Computed properties of Co3NiIn2 (Amm2)

This crystal was derived from Co3NiAl2 (Amm2; itself made from Al by substitution) by replacing Al by In.

How was it computed?
PBEsol: plane-wave DFT (VASP), gave the structure

Computing times, on virtual CPUs of a shared server
Method | k-points | One run
PBEsol (VASP) | 9×13×13 | 1.9 min on 16 CPUs
One run is the wall time to compute the 6-atom cell from scratch, at fixed geometry with those k-points, plus any analysis of its bands, orbitals and charges, which differs between methods.

The density of states is a broadened average over interpolated bands, and can be 20% or more from the value at the Fermi level itself. Bulk Co3NiIn2 was computed with parallel spins. At its relaxed geometry under PBEsol, one antiparallel start ends about 100 meV per magnetic atom higher, and no other order was tried.

Where are the atoms?
The crystal is orthorhombic (Amm2). Its primitive cell in extended XYZ format, in Å:
6
Lattice="3.9044 0 0 0 1.7285 5.962 0 -1.7285 5.962" pbc="T T T"
In 1.952 0 5.899
In 0 0 8.047
Co 0 0 11.697
Co 0 0 4.021
Co 1.952 0 9.935
Ni 1.952 0 2.135

What does the calculation predict?
Property | PBEsol
Formation energy (eV/atom) | 0.140
Spin moment per atom (μB) | 0.65
Volume per atom (Å³) | 13.41
Density of states at E_F (states/eV per atom) | 1.35

It has no band gap in PBEsol, and the states at the Fermi level are mainly Co d. The machine-learned potential SevenNet-l3i5 has no result, as it relaxes the crystal to another structure.

What is known of its stability?
In PBEsol it is unstable against its elements.